Monoclinic KNaTeBr4Cl2 from first principles

KNaTeBr4Cl2 was built from KNaTeBr6 (P312) by replacing 33.3% of the Br by Cl in an ordered pattern.

Method
r2SCAN: meta-GGA DFT (our DFT code), gave the structure
HSE06: hybrid DFT (our DFT code), at the r2SCAN geometry
PBEsol: plane-wave DFT (our DFT code), relaxed for itself

Computing times, on virtual CPUs of a shared AMD EPYC server
Method | k-points | One run
r2SCAN (our DFT code) | 4×4×4 | 82 s on 1 CPU
PBEsol (our DFT code) | 4×4×4 | 40 s on 1 CPU
DD-r2SCANH (VASP) | 2×2×2 | not given
HSE06 (our DFT code) | 2×2×2 | 51 s on 1 CPU
One run is the wall time to compute the 9-atom cell from scratch, at fixed geometry with those k-points, plus any analysis of its bands, orbitals and charges, which differs between methods. One run of DD-r2SCANH (VASP) leaves out the run for its permittivity.

Spin-orbit coupling is left out of the properties listed below, though the crystal holds Te. The formation energy's elemental references include the Br2 molecule.

Structure
data_KNaTeBr4Cl2
_symmetry_space_group_name_H-M 'C2'
_symmetry_Int_Tables_number 5
_cell_length_a 7.197
_cell_length_b 12.509
_cell_length_c 6.95
_cell_angle_alpha 90
_cell_angle_beta 91.06
_cell_angle_gamma 90
loop_
_atom_site_label
_atom_site_fract_x
_atom_site_fract_y
_atom_site_fract_z
Na1 0 0.3265 0.5
K1 0 0.0211 0
Br1 0.157 0.8128 0.2643
Br2 0.1268 0.5073 0.2667
Cl1 0.1973 0.1732 0.2993
Te1 0 0.6656 0.5

Properties
Property | Method and value
Band gap (eV) | r2SCAN gives 2.89, HSE06 gives 3.34, PBEsol gives 2.68
Formation energy (eV/atom) | r2SCAN gives −1.255, PBEsol gives −1.143
Volume per atom (Å³) | r2SCAN gives 34.76, PBEsol gives 34.34
Harmonic-mean electron mass (m_e) | r2SCAN gives 1.293, PBEsol gives 1.219
Mean electronic permittivity | r2SCAN gives 3.22, PBEsol gives 3.38

In r2SCAN the gap is nearly direct; the valence edge is mainly Br p; the conduction edge is mainly Te p and Br p. The hybrid DD-r2SCANH in the program VASP disagrees on the band gap, giving 4.46 eV.

Stability
At 0 K, r2SCAN finds a vibration that is very soft or unstable.